CrPbO4 (Cmmm)

This crystal was modelled from CrSnO4 (Cmmm; itself made from CrO2 by substitution) by replacing Sn by Pb.

We optimised the atoms and lattice with plane-wave PBEsol in VASP, keeping the symmetry. For comparison we relaxed it with the machine-learned potential MACE-MPA-0.

Computing times, on virtual CPUs of a shared server
Method | k-points | One run
PBEsol (VASP) | 8×8×12 | 4 min on 8 CPUs
MACE-MPA-0 | n/a | under 1 s on 1 CPU
One run is the wall time to compute the 6-atom cell from scratch, at fixed geometry with those k-points, plus any analysis of its bands, orbitals and charges, which differs between methods.

The density of states is a broadened average over interpolated bands, and can be 20% or more from the value at the Fermi level itself. PBEsol often misses the gap of magnetic compounds like this one. The spins were started parallel, and another order may lie lower.

The crystal is orthorhombic (Cmmm). Its primitive cell in fractional coordinates:
a, b, c = 4.736, 4.736, 3.134 Å; α, β, γ = 90°, 90°, 89.61°
O 0.7825 0.2175 0
O 0.3285 0.3285 0.5
O 0.2175 0.7825 0
O 0.6715 0.6715 0.5
Cr 0.5 0.5 0
Pb 0 0 0.5

At 0 K, MACE-MPA-0 finds it unstable, with imaginary vibration in a supercell of 48 atoms (down to 108i cm⁻¹).

Property | PBEsol | MACE-MPA-0
Formation energy (eV/atom) | −1.339 | n/a
Spin moment per atom (μB) | 0.33 | n/a
Volume per atom (Å³) | 11.72 | 12.21
Bulk modulus (GPa) | n/a | 145
Density of states at E_F (states/eV per atom) | 0.42 | n/a

It has no band gap in PBEsol, and the states at the Fermi level are mainly Cr d and O p.